Relaxed structures: K2SbNbO6

One point defect at a time was put into K2SbNbO6: O vacancy (site 3 of 5); O vacancy (site 5 of 5); H interstitial. The perfect cell has 30 atoms. Its lattice was held, and the atoms relaxed.

K2SbNbO6 (Pm), relaxed in PBEsol (VASP):
{"group": "Pm", "cell": {"a": 3.981, "b": 7.933, "c": 4.005, "beta": 90.0}, "sites": [["K", "2c", 0.5001, 0.25, 0.5095], ["Nb", "1a", 0.0006, 0, 0.9934], ["O", "1a", 0.4998, 0, 0.0226], ["O", "1a", 0.9997, 0, 0.522], ["O", "1b", 0.4999, 0.5, 0.013], ["O", "1b", 0, 0.5, 0.514], ["O", "2c", 0.9999, 0.2494, 0.0163], ["Sb", "1b", 0, 0.5, 0.0137]]}

A neutral O vacancy (site 3 of 5) in K2SbNbO6 (Pm), 30-atom cell, relaxed in PBEsol (VASP):
29
Lattice="3.981 0 4.0046 0 7.9328 0 -7.962 0 4.0046" pbc="T T T"
O -0.015 1.886 0.128
O -0.015 6.047 0.128
K -2.017 2.045 1.957
O 0 3.966 1.951
K -2.017 5.888 1.957
O 0.016 1.886 3.773
O 0.016 6.047 3.773
O -1.957 0 3.857
O -5.976 3.966 3.946
Sb 0.003 3.966 3.921
Nb -3.981 0 3.953
O 1.991 0 3.956
O -3.981 1.923 3.953
Sb -3.981 3.966 3.953
O -1.986 3.966 3.961
O 1.991 3.966 3.954
O -3.981 6.01 3.953
O -6.006 0 4.054
Nb -0.013 0 4.147
O -3.893 0 5.938
O -0.001 3.966 5.935
O -0.088 0 5.974
K -5.945 2.046 5.95
K -1.991 2.05 5.956
O -3.98 3.966 5.976
K -5.945 5.887 5.95
K -1.991 5.883 5.956
Nb -3.968 0 7.764
Sb -3.984 3.966 7.99

A neutral O vacancy (site 5 of 5) in K2SbNbO6 (Pm), 30-atom cell, relaxed in PBEsol (VASP):
29
Lattice="3.981 0 4.0046 0 7.9328 0 -7.962 0 4.0046" pbc="T T T"
Nb -0.051 0 0.033
O 0.015 0 1.936
K -2.027 1.934 1.936
K -2.027 5.999 1.936
O -1.97 3.966 3.727
O 1.854 3.966 3.769
O -5.932 0 3.929
O -1.98 0 3.898
O 1.979 0 3.932
O -3.919 1.98 3.947
O -0.055 1.99 3.883
O -0.055 5.943 3.883
O -3.919 5.952 3.947
Nb -4.021 0 4.045
Nb -0.059 0 4.009
Sb -7.939 3.966 4.007
Sb -3.961 3.966 4.028
O -5.904 3.966 4.146
Sb -0.047 3.966 4.099
O -3.965 0 5.91
O 0.005 0 5.898
K -5.951 1.944 5.982
K -1.997 1.937 6.018
O -3.789 3.966 6.002
O -0.107 3.966 6.019
K -5.951 5.989 5.982
K -1.997 5.996 6.018
O -3.945 1.906 7.861
O -3.945 6.027 7.861

A neutral H interstitial in K2SbNbO6 (Pm), 30-atom cell, relaxed in PBEsol (VASP):
31
Lattice="3.981 0 4.0046 0 7.9328 0 -7.962 0 4.0046" pbc="T T T"
Nb 0.075 0.017 0.092
K -1.99 2.05 1.942
K -1.99 5.918 1.942
O -0.035 0.017 1.97
O -0.024 3.984 1.951
Nb -3.898 0.017 3.814
O 1.991 0.017 3.867
O -4.019 1.954 3.932
O -5.998 3.984 3.947
Sb -4.007 3.984 3.941
O -2.021 3.984 3.949
O -4.019 6.013 3.932
O -5.984 0.017 3.975
O -2.013 0.017 3.999
Nb 0.067 0.017 3.953
O -0.036 1.955 3.95
Sb -0.035 3.984 3.959
O 1.962 3.984 3.955
O -0.036 6.013 3.95
O 0.044 0.017 5.927
K -2.028 2.019 5.948
O -4.007 3.984 5.948
K -2.028 5.949 5.948
H -5.051 0.017 6.001
O -4.071 0.017 5.951
K -6.003 2.143 5.962
O -0.027 3.984 5.951
K -6.003 5.824 5.962
O -4.008 1.955 7.967
Sb -4.006 3.984 7.952
O -4.008 6.013 7.967
